Relaxed structures: Bi3SbTe6

In a sheet of Bi3SbTe6, a fraction x of the Bi atoms was replaced by Ga. Every composition used one cell of 10 atoms with 3 of these sites, and the atoms and the in-plane lattice relaxed.

A sheet of GaBi2SbTe6, unstable to distortion according to a learned potential, relaxed in PBE (VASP):
10
Lattice="0 -7.493 0 4.2769 0 0 0 0 20.3069" pbc="T T F"
Te 2.138 -1.333 6.419
Te 0 -5.159 6.664
Ga 2.138 -6.529 7.85
Sb 0 -2.538 8.209
Te 0 -7.308 9.875
Te 2.138 -3.702 10.147
Bi 2.138 -1.184 12.042
Bi 0 -4.927 12.272
Te 0 -2.347 13.881
Te 2.138 -6.184 14.013

A sheet of Ga2BiSbTe6, unstable to distortion according to a learned potential, relaxed in PBE (VASP):
10
Lattice="0 -7.3184 0 4.1908 0 0 0 0 20.0619" pbc="T T F"
Te 0 -4.498 5.873
Te 2.095 -0.803 6.553
Ga 2.095 -5.538 7.206
Sb 0 -2.302 8.114
Te 2.095 -4.24 9.554
Te 0 -0.582 10.595
Bi 0 -5.009 12.045
Ga 2.095 -1.215 12.482
Te 2.095 -6.201 13.881
Te 0 -2.545 13.85

A sheet of Ga3SbTe6, unstable to distortion according to a learned potential, relaxed in PBE (VASP):
10
Lattice="0 -6.9735 0 4.1997 0 0 0 0 19.817" pbc="T T F"
Te 0 -3.856 5.703
Te 2.1 -0.554 6.255
Ga 2.1 -5.025 6.998
Sb 0 -2.021 7.957
Te 2.1 -3.873 9.358
Te 0 -6.91 10.563
Ga 2.1 -1.29 11.999
Ga 0 -5.45 12.85
Te 0 -2.86 13.096
Te 2.1 -6.515 14.154
